ReFe3Ge8 (C222)

This crystal was modelled from MnFe3Ge8 (C222; itself made from FeGe2 by substitution) by replacing Mn by Re.

How was it computed?
Structure relaxed by LDA in our DFT code. Also run on that structure: r2SCAN (VASP) and PBEsol (VASP). Relaxed separately: the machine-learned potential SevenNet-0.

Computing times, on virtual CPUs of a shared Intel Xeon (Granite Rapids) server
Method | k-points | One run
LDA (our DFT code) | 8×8×4 | 98 s on 12 CPUs
PBEsol (VASP) | 8×8×4 | not given
r2SCAN (VASP) | 8×8×4 | not given
SevenNet-0 | n/a | under 1 s on 1 CPU
One run is the wall time to compute the 12-atom cell from scratch, at fixed geometry with those k-points, plus any analysis of its bands, orbitals and charges, which differs between methods.

The density of states is a broadened average over interpolated bands, and can be 20% or more from the value at the Fermi level itself. Bulk ReFe3Ge8 was computed with parallel spins. At its relaxed geometry under LDA, the lower of two antiparallel starts ends within 15 meV per magnetic atom, so the true order is left open.

What does the calculation predict?
Method | Formation energy (eV/atom) | Spin moment per atom (μB) | Volume per atom (Å³) | Density of states within 0.4 eV of E_F (states/eV per atom)
LDA | −0.110 | 0.28 | 13.99 | 0.58
SevenNet-0 | −0.050 | n/a | 15.30 | n/a
r2SCAN | n/a | 0.40 | n/a | 0.35
PBEsol | n/a | 0.31 | n/a | 0.52

It has no band gap in LDA, and the states at the Fermi level are mainly Fe d.

What is known of its stability?
At 0 K, SevenNet-0 finds it unstable, with imaginary vibration at the zone centre (down to 92i cm⁻¹).

Where are the atoms?
The crystal is orthorhombic (C222). Its primitive cell in POSCAR format:
ReFe3Ge8
1.0
-4.118 0 2.476
4.118 0 2.476
0 8.2334 0
Re Fe Ge
1 3 8
Direct
0.5 0.5 0
0 0 0
0.5 0.5 0.5
0 0 0.5
0.5 0 0.5907
0.8493 0.6588 0.7428
0.1507 0.3412 0.7428
0.5 0 0.8985
0 0.5 0.1015
0.3412 0.1507 0.2572
0.6588 0.8493 0.2572
0 0.5 0.4093